Crystal record: CrWHfN3 (P3m1)

This crystal was modelled from CrTiHfN3 (P3m1; itself made from TiN by substitution) by replacing Ti by W.

How was it computed?
The geometry is from PBEsol (Quantum ESPRESSO, 90 Ry cutoff) under symmetry constraints. Values from the machine-learned potential PET-OMat-S follow a separate relaxation.

Computing times, on virtual CPUs of a shared server
Method | k-points | One run
PBEsol (Quantum ESPRESSO) | 13×13×3 | 5.8 min on 16 CPUs
r2SCAN (VASP) | 13×13×3 | not given
PET-OMat-S | n/a | under 1 s on 1 CPU
One run is the wall time to compute the 12-atom cell from scratch, at fixed geometry with those k-points, plus any analysis of its bands, orbitals and charges, which differs between methods.

A machine-learned potential finds that this structure, once disturbed, distorts and gains at least 44 meV per atom. The density of states is a broadened average over interpolated bands, and can be 20% or more from the value at the Fermi level itself. Bulk CrWHfN3 was computed with one antiparallel order, which can lower its symmetry. At its relaxed geometry under PBEsol, the parallel order ends about 20 meV per magnetic atom lower, so the moment, gap and stability given are not the ground state's. A review of the runs doubts the formation energy and density of states from PBE (CP2K), as the run may have ended in a false, metastable or unconverged electronic or spin state.

Where are the atoms?
data_CrWHfN3
_symmetry_space_group_name_H-M 'P3m1'
_symmetry_Int_Tables_number 156
_cell_length_a 3.052
_cell_length_b 3.052
_cell_length_c 7.385
_cell_angle_alpha 90
_cell_angle_beta 90
_cell_angle_gamma 120
loop_
_atom_site_label
_atom_site_fract_x
_atom_site_fract_y
_atom_site_fract_z
N1 0.3333 0.6667 0.8215
N2 0 0 0.5197
N3 0.6667 0.3333 0.1633
W1 0 0 0.9956
Cr1 0.6667 0.3333 0.659
Hf1 0.3333 0.6667 0.3408

What is known of its stability?
At 0 K, PET-OMat-S finds it unstable, with imaginary vibration in a supercell of 48 atoms (down to 225i cm⁻¹).

What does the calculation predict?
Property | Method and value
Formation energy (eV/atom) | PBEsol gives −0.846, PET-OMat-S gives −0.705
Volume per atom (Å³) | PBEsol gives 9.93, PET-OMat-S gives 10.22
Bulk modulus (GPa) | PET-OMat-S gives 250
Density of states within 0.4 eV of E_F (states/eV per atom) | PBEsol gives 0.42

It has no band gap in PBEsol, and the states at the Fermi level are mainly W d and Cr d. Local-orbital PBE in the program CP2K disagrees on the density of states within 0.4 eV of E_F, giving 0.78 states/eV per atom.